Relaxed structures: Na3AuO2

In Na3AuO2, one Au atom in 8 was replaced by Mg, Mn or Cd. All runs used one cell of 48 atoms, in which the atoms and the lattice relaxed.

Na3AuO2 (P42/mnm), relaxed in HSE06:
{"group": "P4_2/mnm", "cell": {"a": 9.707, "c": 4.575}, "sites": [["Au", "4g", 0.1656, 0.8344, 0], ["Na", "4f", 0.1582, 0.1582, 0], ["Na", "8i", 0.0127, 0.6495, 0.5], ["O", "8i", 0.0169, 0.6922, 0]]}

Na3AuO2 (P42/mnm), relaxed in PBEsol:
{"group": "P4_2/mnm", "cell": {"a": 9.661, "c": 4.583}, "sites": [["Au", "4g", 0.1678, 0.8322, 0], ["Na", "4f", 0.1558, 0.1558, 0], ["Na", "8i", 0.0145, 0.6518, 0.5], ["O", "8i", 0.0179, 0.6902, 0]]}

Na3AuO2 (P42/mnm), relaxed in r2SCAN:
{"group": "P4_2/mnm", "cell": {"a": 9.655, "c": 4.565}, "sites": [["Au", "4g", 0.1672, 0.8328, 0], ["Na", "4f", 0.1569, 0.1569, 0], ["Na", "8i", 0.014, 0.6507, 0.5], ["O", "8i", 0.0166, 0.6899, 0]]}

Mg substituting for Au in Na3AuO2 (P42/mnm), 1 in 8, spin-polarized, relaxed in HSE06:
{"group": "Amm2", "cell": {"a": 9.146, "b": 13.723, "c": 13.752}, "sites": [["Au", "2a", 0, 0, 0.834], ["Au", "2b", 0.5, 0, 0.1689], ["Au", "2b", 0.5, 0, 0.8345], ["Au", "8f", 0.2496, 0.1653, 0.5004], ["Mg", "2a", 0, 0, 0.1392], ["Na", "4c", 0.2437, 0, 0.6605], ["Na", "4c", 0.2677, 0, 0.3496], ["Na", "4d", 0, 0.1687, 0.9972], ["Na", "4d", 0, 0.1789, 0.3284], ["Na", "4d", 0, 0.1824, 0.6699], ["Na", "4e", 0.5, 0.1535, 0.0014], ["Na", "4e", 0.5, 0.1805, 0.6689], ["Na", "4e", 0.5, 0.1849, 0.3315], ["Na", "8f", 0.2496, 0.1679, 0.8199], ["Na", "8f", 0.2505, 0.1698, 0.1817], ["O", "4d", 0, 0.1339, 0.161], ["O", "4d", 0, 0.1464, 0.836], ["O", "4e", 0.5, 0.1454, 0.8381], ["O", "4e", 0.5, 0.1457, 0.1644], ["O", "8f", 0.2493, 0.1626, 0.6455], ["O", "8f", 0.2496, 0.1619, 0.355]]}

Mg substituting for Au in Na3AuO2 (P42/mnm), 1 in 8, spin-polarized, relaxed in PBEsol:
{"group": "Amm2", "cell": {"a": 9.168, "b": 13.686, "c": 13.681}, "sites": [["Au", "2a", 0, 0, 0.8323], ["Au", "2b", 0.5, 0, 0.1707], ["Au", "2b", 0.5, 0, 0.8323], ["Au", "8f", 0.2499, 0.1675, 0.5003], ["Mg", "2a", 0, 0, 0.1524], ["Na", "4c", 0.2449, 0, 0.6576], ["Na", "4c", 0.2679, 0, 0.353], ["Na", "4d", 0, 0.1676, 0.9969], ["Na", "4d", 0, 0.1789, 0.3302], ["Na", "4d", 0, 0.1823, 0.6674], ["Na", "4e", 0.5, 0.1517, 0.0012], ["Na", "4e", 0.5, 0.1803, 0.6667], ["Na", "4e", 0.5, 0.1846, 0.3332], ["Na", "8f", 0.2498, 0.1658, 0.8199], ["Na", "8f", 0.251, 0.1685, 0.1813], ["O", "4d", 0, 0.1361, 0.1597], ["O", "4d", 0, 0.1464, 0.8347], ["O", "4e", 0.5, 0.1456, 0.8365], ["O", "4e", 0.5, 0.1462, 0.1655], ["O", "8f", 0.2497, 0.1636, 0.6461], ["O", "8f", 0.2497, 0.1638, 0.3543]]}

Mg substituting for Au in Na3AuO2 (P42/mnm), 1 in 8, spin-polarized, relaxed in r2SCAN:
{"group": "Amm2", "cell": {"a": 9.126, "b": 13.654, "c": 13.675}, "sites": [["Au", "2a", 0, 0, 0.8325], ["Au", "2b", 0.5, 0, 0.171], ["Au", "2b", 0.5, 0, 0.833], ["Au", "8f", 0.2497, 0.1667, 0.5004], ["Mg", "2a", 0, 0, 0.1373], ["Na", "4c", 0.2428, 0, 0.6598], ["Na", "4c", 0.2697, 0, 0.3517], ["Na", "4d", 0, 0.1706, 0.997], ["Na", "4d", 0, 0.1787, 0.3288], ["Na", "4d", 0, 0.1827, 0.6689], ["Na", "4e", 0.5, 0.1519, 0.0015], ["Na", "4e", 0.5, 0.1804, 0.6678], ["Na", "4e", 0.5, 0.185, 0.3328], ["Na", "8f", 0.2496, 0.1666, 0.82], ["Na", "8f", 0.2504, 0.1689, 0.1819], ["O", "4d", 0, 0.1346, 0.1612], ["O", "4d", 0, 0.1478, 0.8352], ["O", "4e", 0.5, 0.1466, 0.8372], ["O", "4e", 0.5, 0.147, 0.1656], ["O", "8f", 0.2494, 0.1635, 0.6469], ["O", "8f", 0.2496, 0.1628, 0.3536]]}

Mn substituting for Au in Na3AuO2 (P42/mnm), 1 in 8, spin-polarized, relaxed in HSE06:
{"group": "Amm2", "cell": {"a": 9.167, "b": 13.675, "c": 13.758}, "sites": [["Au", "2a", 0, 0, 0.8324], ["Au", "2b", 0.5, 0, 0.1665], ["Au", "2b", 0.5, 0, 0.8339], ["Au", "8f", 0.2494, 0.1667, 0.5005], ["Mn", "2a", 0, 0, 0.162], ["Na", "4c", 0.2462, 0, 0.6581], ["Na", "4c", 0.2539, 0, 0.3462], ["Na", "4d", 0, 0.1592, 0.9978], ["Na", "4d", 0, 0.1792, 0.3313], ["Na", "4d", 0, 0.1836, 0.669], ["Na", "4e", 0.5, 0.1564, 0.0002], ["Na", "4e", 0.5, 0.1816, 0.6687], ["Na", "4e", 0.5, 0.1826, 0.3312], ["Na", "8f", 0.2501, 0.1684, 0.8184], ["Na", "8f", 0.2513, 0.1674, 0.182], ["O", "4d", 0, 0.134, 0.1605], ["O", "4d", 0, 0.1463, 0.8357], ["O", "4e", 0.5, 0.1458, 0.8374], ["O", "4e", 0.5, 0.1461, 0.1629], ["O", "8f", 0.2486, 0.1636, 0.6456], ["O", "8f", 0.2503, 0.1632, 0.3553]]}

Mn substituting for Au in Na3AuO2 (P42/mnm), 1 in 8, spin-polarized, relaxed in PBEsol:
{"group": "Amm2", "cell": {"a": 9.183, "b": 13.603, "c": 13.689}, "sites": [["Au", "2a", 0, 0, 0.8299], ["Au", "2b", 0.5, 0, 0.1687], ["Au", "2b", 0.5, 0, 0.8317], ["Au", "8f", 0.2493, 0.1691, 0.5004], ["Mn", "2a", 0, 0, 0.165], ["Na", "4c", 0.2456, 0, 0.6555], ["Na", "4c", 0.254, 0, 0.3485], ["Na", "4d", 0, 0.1557, 0.9979], ["Na", "4d", 0, 0.1789, 0.3336], ["Na", "4d", 0, 0.1838, 0.6669], ["Na", "4e", 0.5, 0.154, 0.0002], ["Na", "4e", 0.5, 0.1812, "2/3"], ["Na", "4e", 0.5, 0.1822, 0.3332], ["Na", "8f", 0.2501, 0.1663, 0.8186], ["Na", "8f", 0.2514, 0.1652, 0.1818], ["O", "4d", 0, 0.1336, 0.1624], ["O", "4d", 0, 0.1468, 0.8342], ["O", "4e", 0.5, 0.1464, 0.8359], ["O", "4e", 0.5, 0.1467, 0.1644], ["O", "8f", 0.2486, 0.1652, 0.6461], ["O", "8f", 0.2502, 0.1647, 0.3547]]}

Mn substituting for Au in Na3AuO2 (P42/mnm), 1 in 8, spin-polarized, relaxed in r2SCAN:
{"group": "Amm2", "cell": {"a": 9.149, "b": 13.6, "c": 13.685}, "sites": [["Au", "2a", 0, 0, 0.8301], ["Au", "2b", 0.5, 0, 0.1686], ["Au", "2b", 0.5, 0, 0.8324], ["Au", "8f", 0.2494, 0.1684, 0.5004], ["Mn", "2a", 0, 0, 0.1628], ["Na", "4c", 0.2448, 0, 0.6568], ["Na", "4c", 0.256, 0, 0.3484], ["Na", "4d", 0, 0.1582, 0.9976], ["Na", "4d", 0, 0.1791, 0.3323], ["Na", "4d", 0, 0.1845, 0.6676], ["Na", "4e", 0.5, 0.1549, 0.0004], ["Na", "4e", 0.5, 0.1812, 0.6675], ["Na", "4e", 0.5, 0.1828, 0.3323], ["Na", "8f", 0.2501, 0.167, 0.8184], ["Na", "8f", 0.2514, 0.1663, 0.1822], ["O", "4d", 0, 0.1346, 0.1615], ["O", "4d", 0, 0.1476, 0.8345], ["O", "4e", 0.5, 0.1471, 0.8365], ["O", "4e", 0.5, 0.1474, 0.1641], ["O", "8f", 0.2486, 0.1647, 0.6468], ["O", "8f", 0.2503, 0.1642, 0.354]]}

Cd substituting for Au in Na3AuO2 (P42/mnm), 1 in 8, spin-polarized, relaxed in HSE06:
{"group": "Amm2", "cell": {"a": 9.153, "b": 13.814, "c": 13.784}, "sites": [["Au", "2a", 0, 0, 0.8332], ["Au", "2b", 0.5, 0, 0.1648], ["Au", "2b", 0.5, 0, 0.8338], ["Au", "8f", 0.2515, 0.1667, 0.5002], ["Cd", "2a", 0, 0, 0.1879], ["Na", "4c", 0.2507, 0, 0.658], ["Na", "4c", 0.2525, 0, 0.3559], ["Na", "4d", 0, 0.1656, 0.9951], ["Na", "4d", 0, 0.1804, 0.6672], ["Na", "4d", 0, 0.1813, 0.3296], ["Na", "4e", 0.5, 0.1574, 0.9994], ["Na", "4e", 0.5, 0.1813, 0.6685], ["Na", "4e", 0.5, 0.1828, 0.3299], ["Na", "8f", 0.2503, 0.1677, 0.8177], ["Na", "8f", 0.251, 0.1714, 0.1817], ["O", "4d", 0, 0.1447, 0.8352], ["O", "4d", 0, 0.1466, 0.1533], ["O", "4e", 0.5, 0.1446, 0.8371], ["O", "4e", 0.5, 0.145, 0.1616], ["O", "8f", 0.2512, 0.1614, 0.6451], ["O", "8f", 0.2513, 0.1646, 0.3551]]}

Cd substituting for Au in Na3AuO2 (P42/mnm), 1 in 8, spin-polarized, relaxed in PBEsol:
{"group": "Amm2", "cell": {"a": 9.172, "b": 13.749, "c": 13.71}, "sites": [["Au", "2a", 0, 0, 0.8312], ["Au", "2b", 0.5, 0, 0.1675], ["Au", "2b", 0.5, 0, 0.8317], ["Au", "8f", 0.2513, 0.1686, 0.5001], ["Cd", "2a", 0, 0, 0.1873], ["Na", "4c", 0.2509, 0, 0.6555], ["Na", "4c", 0.2557, 0, 0.3567], ["Na", "4d", 0, 0.1635, 0.9956], ["Na", "4d", 0, 0.1795, 0.6653], ["Na", "4d", 0, 0.1815, 0.3316], ["Na", "4e", 0.5, 0.1547, 0.9997], ["Na", "4e", 0.5, 0.1811, 0.6665], ["Na", "4e", 0.5, 0.1829, 0.3321], ["Na", "8f", 0.2503, 0.1657, 0.8181], ["Na", "8f", 0.2512, 0.1695, 0.1816], ["O", "4d", 0, 0.1452, 0.834], ["O", "4d", 0, 0.1471, 0.1558], ["O", "4e", 0.5, 0.1451, 0.8357], ["O", "4e", 0.5, 0.1455, 0.1634], ["O", "8f", 0.2508, 0.1656, 0.3543], ["O", "8f", 0.2511, 0.1628, 0.6456]]}

Cd substituting for Au in Na3AuO2 (P42/mnm), 1 in 8, spin-polarized, relaxed in r2SCAN:
{"group": "Amm2", "cell": {"a": 9.136, "b": 13.736, "c": 13.707}, "sites": [["Au", "2a", 0, 0, 0.8314], ["Au", "2b", 0.5, 0, 0.1666], ["Au", "2b", 0.5, 0, 0.8321], ["Au", "8f", 0.2515, 0.1683, 0.5], ["Cd", "2a", 0, 0, 0.1918], ["Na", "4c", 0.2507, 0, 0.6566], ["Na", "4c", 0.2546, 0, 0.3575], ["Na", "4d", 0, 0.1639, 0.9953], ["Na", "4d", 0, 0.1805, 0.6657], ["Na", "4d", 0, 0.1818, 0.3306], ["Na", "4e", 0.5, 0.156, 0.9994], ["Na", "4e", 0.5, 0.1815, 0.6672], ["Na", "4e", 0.5, 0.1831, 0.331], ["Na", "8f", 0.2503, 0.1665, 0.8175], ["Na", "8f", 0.2508, 0.1701, 0.1819], ["O", "4d", 0, 0.146, 0.834], ["O", "4d", 0, 0.1474, 0.1545], ["O", "4e", 0.5, 0.1459, 0.836], ["O", "4e", 0.5, 0.1463, 0.1627], ["O", "8f", 0.2511, 0.1625, 0.6462], ["O", "8f", 0.2512, 0.1654, 0.3536]]}
